Relaxed structures: InSb

The amount of Pb in strained InSb was varied, by putting it in place of one In atom in cells of 32, 16 and 8 atoms. In each cell the atoms and the lattice normal to the strained plane relaxed.

InSb (I-4m2), under +1.5% of biaxial strain in the (001) plane, relaxed in PBEsol (VASP) (doubtful):
{"group": "I-4m2", "cell": {"a": 4.662, "c": 6.441}, "sites": [["In", "2a", 0, 0, 0], ["Sb", "2c", 0, 0.5, 0.25]]}

InSb (I-4m2), under +1.5% of biaxial strain in the (001) plane, relaxed in WC (GPAW):
{"group": "I-4m2", "cell": {"a": 4.662, "c": 6.386}, "sites": [["In", "2a", 0, 0, 0], ["Sb", "2c", 0, 0.5, 0.25]]}

InSb (I-4m2), under +1.5% of biaxial strain in the (001) plane, relaxed in MS2 (GPAW):
{"group": "I-4m2", "cell": {"a": 4.662, "c": 6.393}, "sites": [["In", "2a", 0, 0, 0], ["Sb", "2c", 0, 0.5, 0.25]]}

InSb (I-4m2), under +1.5% of biaxial strain in the (001) plane, relaxed in LDA (CP2K):
{"group": "I-4m2", "cell": {"a": 4.662, "c": 6.318}, "sites": [["In", "2a", 0, 0, 0], ["Sb", "2c", 0, 0.5, 0.25]]}

Pb substituting for In in InSb (I-4m2), under +1.5% of biaxial strain in the (001) plane, 6.25% Pb, relaxed in PBEsol (VASP):
{"group": "I-42m", "cell": {"a": 13.187, "c": 12.997}, "sites": [["In", "2b", 0, 0, 0.5], ["In", "4c", 0, 0.5, 0], ["In", "8i", 0.2483, 0.2483, 0.4991], ["In", "16j", 0.0009, 0.2516, 0.7485], ["Pb", "2a", 0, 0, 0], ["Sb", "8i", 0.1243, 0.1243, 0.625], ["Sb", "8i", 0.1303, 0.1303, 0.1303], ["Sb", "16j", 0.1245, 0.3751, 0.8756]]}

Pb substituting for In in InSb (I-4m2), under +1.5% of biaxial strain in the (001) plane, 6.25% Pb, relaxed in LDA (CP2K):
{"group": "I-42m", "cell": {"a": 13.187, "c": 12.73}, "sites": [["In", "2b", 0, 0, 0.5], ["In", "4c", 0, 0.5, 0], ["In", "8i", 0.2487, 0.2487, 0.4989], ["In", "16j", 0.0012, 0.2511, 0.7489], ["Pb", "2a", 0, 0, 0], ["Sb", "8i", 0.1245, 0.1245, 0.6248], ["Sb", "8i", 0.1291, 0.1291, 0.1291], ["Sb", "16j", 0.1247, 0.3752, 0.3754]]}

Pb substituting for In in InSb (I-4m2), under +1.5% of biaxial strain in the (001) plane, 12.5% Pb, relaxed in PBEsol (VASP):
{"group": "I-4m2", "cell": {"a": 9.325, "c": 13.118}, "sites": [["In", "2b", 0, 0, 0.5], ["In", "4f", 0, 0.5, 0.5023], ["In", "8h", 0.2476, 0.2524, 0.75], ["Pb", "2a", 0, 0, 0], ["Sb", "8i", 0, 0.249, 0.6244], ["Sb", "8i", 0, 0.2587, 0.1294]]}

Pb substituting for In in InSb (I-4m2), under +1.5% of biaxial strain in the (001) plane, 12.5% Pb, relaxed in LDA (CP2K):
{"group": "I-4m2", "cell": {"a": 9.325, "c": 12.825}, "sites": [["In", "2b", 0, 0, 0.5], ["In", "4f", 0, 0.5, 0.5018], ["In", "8h", 0.2475, 0.2525, 0.75], ["Pb", "2a", 0, 0, 0], ["Sb", "8i", 0, 0.2492, 0.6242], ["Sb", "8i", 0, 0.2567, 0.1288]]}

Pb substituting for In in InSb (I-4m2), under +1.5% of biaxial strain in the (001) plane, 25% Pb, relaxed in PBEsol (VASP) (doubtful):
{"group": "I-42m", "cell": {"a": 6.594, "c": 13.356}, "sites": [["In", "2b", 0, 0, 0.5], ["In", "4d", 0, 0.5, 0.25], ["Pb", "2a", 0, 0, 0], ["Sb", "8i", 0.2399, 0.2399, 0.371]]}

Pb substituting for In in InSb (I-4m2), under +1.5% of biaxial strain in the (001) plane, 25% Pb, relaxed in WC (GPAW):
{"group": "I-42m", "cell": {"a": 6.594, "c": 13.25}, "sites": [["In", "2b", 0, 0, 0.5], ["In", "4d", 0, 0.5, 0.25], ["Pb", "2a", 0, 0, 0], ["Sb", "8i", 0.2399, 0.2399, 0.371]]}

Pb substituting for In in InSb (I-4m2), under +1.5% of biaxial strain in the (001) plane, 25% Pb, relaxed in MS2 (GPAW):
{"group": "I-42m", "cell": {"a": 6.594, "c": 13.233}, "sites": [["In", "2b", 0, 0, 0.5], ["In", "4d", 0, 0.5, 0.25], ["Pb", "2a", 0, 0, 0], ["Sb", "8i", 0.24, 0.24, 0.371]]}

Pb substituting for In in InSb (I-4m2), under +1.5% of biaxial strain in the (001) plane, 25% Pb, relaxed in LDA (CP2K):
{"group": "I-42m", "cell": {"a": 6.594, "c": 13.011}, "sites": [["In", "2b", 0, 0, 0.5], ["In", "4d", 0, 0.5, 0.25], ["Pb", "2a", 0, 0, 0], ["Sb", "8i", 0.2419, 0.2419, 0.3718]]}
